Pt2Ni2CuAl5 (P4/mmm)

Pt2Ni2CuAl5 was derived from Ir2Ni2CuAl5 (P4/mmm; itself made from NiAl by substitution) by replacing Ir by Pt.

PBE: plane-wave DFT (GPAW), gave the structure
PET-OMat-S: machine-learned potential, relaxed for itself

Computing times, on virtual CPUs of a shared server
Method | k-points | One run
PBE (GPAW) | 11×11×2 | 79 s on 6 CPUs
LAK (VASP) | 11×11×2 | not given
PET-OMat-S | n/a | under 1 s on 1 CPU
One run is the wall time to compute the 10-atom cell from scratch, at fixed geometry with those k-points, plus any analysis of its bands, orbitals and charges, which differs between methods.

The density of states is a broadened average over interpolated bands, and can be 20% or more from the value at the Fermi level itself. The properties listed below are for a state with no moment on Ni.

The crystal is tetragonal, P4/mmm (No. 123), with a = 3.023 Å, c = 14.757 Å. Its sites are Al 2h (1/2, 1/2, 0.3137), 2h (1/2, 1/2, 0.1004), 1d (1/2, 1/2, 1/2); Ni 2g (0, 0, 0.4049); Cu 1a (0, 0, 0); Pt 2g (0, 0, 0.2046).

Method | Formation energy (eV/atom) | Volume per atom (Å³) | Bulk modulus (GPa) | Density of states at E_F (states/eV per atom)
PBE | −0.661 | 13.48 | n/a | 0.37
PET-OMat-S | −0.674 | 13.39 | 155 | n/a

It has no band gap in PBE, and the states at the Fermi level are mainly Ni d and Pt d.

At 0 K, PET-OMat-S finds no imaginary vibration in a supercell of 40 atoms.